Relaxed structures: Hg6ZnS2Se5

Shear strain was applied to Hg6ZnS2Se5 between [0001] and [1-100]. The strain is the decrease of the right angle between them, in hundredths of a radian. Indices refer to the conventional cell of the ordered crystal (R3m). Only the atoms relaxed in the strained cells.

Hg6ZnS2Se5 (R3m), relaxed in r2SCAN+rVV10:
{"group": "R3m", "cell": {"a": 4.233, "c": 73.165}, "sites": [["Hg", "3a", 0, 0, 0.0002], ["Hg", "3a", 0, 0, 0.2838], ["Hg", "3a", 0, 0, 0.4292], ["Hg", "3a", 0, 0, 0.5714], ["Hg", "3a", 0, 0, 0.7168], ["Hg", "3a", 0, 0, 0.8546], ["S", "3a", 0, 0, 0.2492], ["S", "3a", 0, 0, 0.3945], ["Se", "3a", 0, 0, 0.1094], ["Se", "3a", 0, 0, 0.5351], ["Se", "3a", 0, 0, 0.6806], ["Se", "3a", 0, 0, 0.8184], ["Se", "3a", 0, 0, 0.9642], ["Zn", "3a", 0, 0, 0.1427]]}

Hg6ZnS2Se5 (R3m), +1.12% shear strain between [0001] and [1-100], relaxed in r2SCAN:
{"group": "Cm", "cell": {"a": 7.378, "b": 4.26, "c": 24.605, "beta": 95.09}, "sites": [["Hg", "2a", 0.0689, 0.5, 0.7124], ["Hg", "2a", 0.146, 0, 0.4359], ["Hg", "2a", 0.2158, 0.5, 0.1485], ["Hg", "2a", 0.2809, 0, 0.8496], ["Hg", "2a", 0.4272, 0, 0.2859], ["Hg", "2a", 0.4992, 0.5, 0.9993], ["S", "2a", 0.1047, 0.5, 0.8164], ["S", "2a", 0.251, 0.5, 0.2525], ["Se", "2a", 0.0369, 0, 0.1075], ["Se", "2a", 0.1832, 0, 0.5446], ["Se", "2a", 0.3204, 0, 0.9585], ["Se", "2a", 0.3903, 0.5, 0.672], ["Se", "2a", 0.467, 0, 0.3947], ["Zn", "2a", 0.3584, 0.5, 0.5722]]}

Hg6ZnS2Se5 (R3m), +1.12% shear strain between [0001] and [1-100], relaxed in PBEsol:
{"group": "Cm", "cell": {"a": 7.323, "b": 4.228, "c": 24.385, "beta": 95.1}, "sites": [["Hg", "2a", 0.0694, 0.5, 0.7126], ["Hg", "2a", 0.1454, 0, 0.4357], ["Hg", "2a", 0.2158, 0.5, 0.1485], ["Hg", "2a", 0.2813, 0, 0.8494], ["Hg", "2a", 0.4272, 0, 0.2856], ["Hg", "2a", 0.4992, 0.5, 0.9992], ["S", "2a", 0.1051, 0.5, 0.8167], ["S", "2a", 0.251, 0.5, 0.2526], ["Se", "2a", 0.0369, 0, 0.1076], ["Se", "2a", 0.1829, 0, 0.5445], ["Se", "2a", 0.3204, 0, 0.9586], ["Se", "2a", 0.3907, 0.5, 0.6724], ["Se", "2a", 0.4664, 0, 0.3946], ["Zn", "2a", 0.358, 0.5, 0.572]]}

Hg6ZnS2Se5 (R3m), +1.12% shear strain between [0001] and [1-100], relaxed in r2SCAN+rVV10:
{"group": "Cm", "cell": {"a": 7.331, "b": 4.233, "c": 24.483, "beta": 95.09}, "sites": [["Hg", "2a", 0.0686, 0.5, 0.7125], ["Hg", "2a", 0.1466, 0, 0.4361], ["Hg", "2a", 0.2159, 0.5, 0.1487], ["Hg", "2a", 0.2804, 0, 0.8495], ["Hg", "2a", 0.4269, 0, 0.2859], ["Hg", "2a", 0.4993, 0.5, 0.9994], ["S", "2a", 0.1044, 0.5, 0.8164], ["S", "2a", 0.251, 0.5, 0.2525], ["Se", "2a", 0.037, 0, 0.1074], ["Se", "2a", 0.1835, 0, 0.5447], ["Se", "2a", 0.3204, 0, 0.9583], ["Se", "2a", 0.39, 0.5, 0.6719], ["Se", "2a", 0.4675, 0, 0.3946], ["Zn", "2a", 0.3585, 0.5, 0.5719]]}

Hg6ZnS2Se5 (R3m), +1.12% shear strain between [0001] and [1-100], relaxed in HSE06:
{"group": "Cm", "cell": {"a": 7.386, "b": 4.264, "c": 24.558, "beta": 95.11}, "sites": [["Hg", "2a", 0.0696, 0.5, 0.7127], ["Hg", "2a", 0.1454, 0, 0.435], ["Hg", "2a", 0.2159, 0.5, 0.1479], ["Hg", "2a", 0.2814, 0, 0.8502], ["Hg", "2a", 0.4272, 0, 0.2854], ["Hg", "2a", 0.4993, 0.5, 0.9993], ["S", "2a", 0.105, 0.5, 0.817], ["S", "2a", 0.2509, 0.5, 0.2523], ["Se", "2a", 0.037, 0, 0.1078], ["Se", "2a", 0.1825, 0, 0.5438], ["Se", "2a", 0.3205, 0, 0.9591], ["Se", "2a", 0.3909, 0.5, 0.6729], ["Se", "2a", 0.4664, 0, 0.3945], ["Zn", "2a", 0.3579, 0.5, 0.5721]]}

Hg6ZnS2Se5 (R3m), +2.25% shear strain between [0001] and [1-100], relaxed in r2SCAN:
{"group": "Cm", "cell": {"a": 7.379, "b": 4.26, "c": 24.578, "beta": 94.45}, "sites": [["Hg", "2a", 0.067, 0.5, 0.7124], ["Hg", "2a", 0.147, 0, 0.4359], ["Hg", "2a", 0.2155, 0.5, 0.1485], ["Hg", "2a", 0.2783, 0, 0.8496], ["Hg", "2a", 0.4259, 0, 0.2859], ["Hg", "2a", 0.4985, 0.5, 0.9993], ["S", "2a", 0.1038, 0.5, 0.8164], ["S", "2a", 0.2515, 0.5, 0.2525], ["Se", "2a", 0.038, 0, 0.1075], ["Se", "2a", 0.1849, 0, 0.5446], ["Se", "2a", 0.3211, 0, 0.9585], ["Se", "2a", 0.3899, 0.5, 0.672], ["Se", "2a", 0.4693, 0, 0.3947], ["Zn", "2a", 0.3594, 0.5, 0.5722]]}

Hg6ZnS2Se5 (R3m), +2.25% shear strain between [0001] and [1-100], relaxed in PBEsol:
{"group": "Cm", "cell": {"a": 7.324, "b": 4.228, "c": 24.359, "beta": 94.46}, "sites": [["Hg", "2a", 0.0679, 0.5, 0.7126], ["Hg", "2a", 0.146, 0, 0.4357], ["Hg", "2a", 0.2154, 0.5, 0.1485], ["Hg", "2a", 0.279, 0, 0.8494], ["Hg", "2a", 0.426, 0, 0.2856], ["Hg", "2a", 0.4986, 0.5, 0.9993], ["S", "2a", 0.1044, 0.5, 0.8167], ["S", "2a", 0.2514, 0.5, 0.2526], ["Se", "2a", 0.0379, 0, 0.1076], ["Se", "2a", 0.1845, 0, 0.5445], ["Se", "2a", 0.3212, 0, 0.9586], ["Se", "2a", 0.3906, 0.5, 0.6724], ["Se", "2a", 0.4684, 0, 0.3946], ["Zn", "2a", 0.3588, 0.5, 0.572]]}

Hg6ZnS2Se5 (R3m), +2.25% shear strain between [0001] and [1-100], relaxed in r2SCAN+rVV10:
{"group": "Cm", "cell": {"a": 7.331, "b": 4.233, "c": 24.457, "beta": 94.44}, "sites": [["Hg", "2a", 0.0664, 0.5, 0.7126], ["Hg", "2a", 0.148, 0, 0.4361], ["Hg", "2a", 0.2156, 0.5, 0.1487], ["Hg", "2a", 0.2774, 0, 0.8496], ["Hg", "2a", 0.4254, 0, 0.2859], ["Hg", "2a", 0.4985, 0.5, 0.9994], ["S", "2a", 0.1032, 0.5, 0.8164], ["S", "2a", 0.2513, 0.5, 0.2525], ["Se", "2a", 0.0382, 0, 0.1074], ["Se", "2a", 0.1854, 0, 0.5447], ["Se", "2a", 0.3212, 0, 0.9583], ["Se", "2a", 0.3894, 0.5, 0.6719], ["Se", "2a", 0.4703, 0, 0.3946], ["Zn", "2a", 0.3596, 0.5, 0.5719]]}

Hg6ZnS2Se5 (R3m), +2.25% shear strain between [0001] and [1-100], relaxed in HSE06:
{"group": "Cm", "cell": {"a": 7.386, "b": 4.264, "c": 24.531, "beta": 94.47}, "sites": [["Hg", "2a", 0.0683, 0.5, 0.7127], ["Hg", "2a", 0.1458, 0, 0.4349], ["Hg", "2a", 0.2157, 0.5, 0.1479], ["Hg", "2a", 0.2794, 0, 0.8502], ["Hg", "2a", 0.426, 0, 0.2854], ["Hg", "2a", 0.4989, 0.5, 0.9993], ["S", "2a", 0.1044, 0.5, 0.817], ["S", "2a", 0.2511, 0.5, 0.2523], ["Se", "2a", 0.038, 0, 0.1078], ["Se", "2a", 0.1837, 0, 0.5438], ["Se", "2a", 0.3212, 0, 0.9591], ["Se", "2a", 0.3909, 0.5, 0.6729], ["Se", "2a", 0.468, 0, 0.3945], ["Zn", "2a", 0.3585, 0.5, 0.5721]]}

Hg6ZnS2Se5 (R3m), +3.38% shear strain between [0001] and [1-100], relaxed in r2SCAN:
{"group": "Cm", "cell": {"a": 7.379, "b": 4.26, "c": 24.552, "beta": 93.81}, "sites": [["Hg", "2a", 0.0651, 0.5, 0.7125], ["Hg", "2a", 0.1477, 0, 0.4359], ["Hg", "2a", 0.215, 0.5, 0.1485], ["Hg", "2a", 0.276, 0, 0.8496], ["Hg", "2a", 0.4247, 0, 0.2859], ["Hg", "2a", 0.4977, 0.5, 0.9993], ["S", "2a", 0.1031, 0.5, 0.8164], ["S", "2a", 0.2519, 0.5, 0.2525], ["Se", "2a", 0.0391, 0, 0.1075], ["Se", "2a", 0.1866, 0, 0.5446], ["Se", "2a", 0.3218, 0, 0.9585], ["Se", "2a", 0.3895, 0.5, 0.6721], ["Se", "2a", 0.4714, 0, 0.3946], ["Zn", "2a", 0.3603, 0.5, 0.5721]]}

Hg6ZnS2Se5 (R3m), +3.38% shear strain between [0001] and [1-100], relaxed in PBEsol:
{"group": "Cm", "cell": {"a": 7.324, "b": 4.228, "c": 24.333, "beta": 93.82}, "sites": [["Hg", "2a", 0.0664, 0.5, 0.7126], ["Hg", "2a", 0.1463, 0, 0.4357], ["Hg", "2a", 0.215, 0.5, 0.1485], ["Hg", "2a", 0.277, 0, 0.8494], ["Hg", "2a", 0.4248, 0, 0.2856], ["Hg", "2a", 0.498, 0.5, 0.9993], ["S", "2a", 0.1038, 0.5, 0.8167], ["S", "2a", 0.2517, 0.5, 0.2526], ["Se", "2a", 0.0389, 0, 0.1076], ["Se", "2a", 0.1859, 0, 0.5445], ["Se", "2a", 0.322, 0, 0.9586], ["Se", "2a", 0.3905, 0.5, 0.6724], ["Se", "2a", 0.4701, 0, 0.3946], ["Zn", "2a", 0.3595, 0.5, 0.572]]}

Hg6ZnS2Se5 (R3m), +3.38% shear strain between [0001] and [1-100], relaxed in r2SCAN+rVV10:
{"group": "Cm", "cell": {"a": 7.332, "b": 4.233, "c": 24.431, "beta": 93.8}, "sites": [["Hg", "2a", 0.0642, 0.5, 0.7126], ["Hg", "2a", 0.149, 0, 0.436], ["Hg", "2a", 0.2152, 0.5, 0.1487], ["Hg", "2a", 0.2747, 0, 0.8496], ["Hg", "2a", 0.424, 0, 0.286], ["Hg", "2a", 0.4977, 0.5, 0.9994], ["S", "2a", 0.1023, 0.5, 0.8164], ["S", "2a", 0.2518, 0.5, 0.2526], ["Se", "2a", 0.0394, 0, 0.1074], ["Se", "2a", 0.1873, 0, 0.5446], ["Se", "2a", 0.322, 0, 0.9583], ["Se", "2a", 0.3888, 0.5, 0.6719], ["Se", "2a", 0.4728, 0, 0.3945], ["Zn", "2a", 0.3608, 0.5, 0.5719]]}

Hg6ZnS2Se5 (R3m), +3.38% shear strain between [0001] and [1-100], relaxed in HSE06:
{"group": "Cm", "cell": {"a": 7.387, "b": 4.264, "c": 24.505, "beta": 93.83}, "sites": [["Hg", "2a", 0.067, 0.5, 0.7127], ["Hg", "2a", 0.1461, 0, 0.4349], ["Hg", "2a", 0.2155, 0.5, 0.1479], ["Hg", "2a", 0.2775, 0, 0.8502], ["Hg", "2a", 0.4249, 0, 0.2854], ["Hg", "2a", 0.4983, 0.5, 0.9993], ["S", "2a", 0.1038, 0.5, 0.817], ["S", "2a", 0.2514, 0.5, 0.2524], ["Se", "2a", 0.039, 0, 0.1077], ["Se", "2a", 0.185, 0, 0.5438], ["Se", "2a", 0.3219, 0, 0.9591], ["Se", "2a", 0.3908, 0.5, 0.673], ["Se", "2a", 0.4696, 0, 0.3944], ["Zn", "2a", 0.3591, 0.5, 0.5721]]}
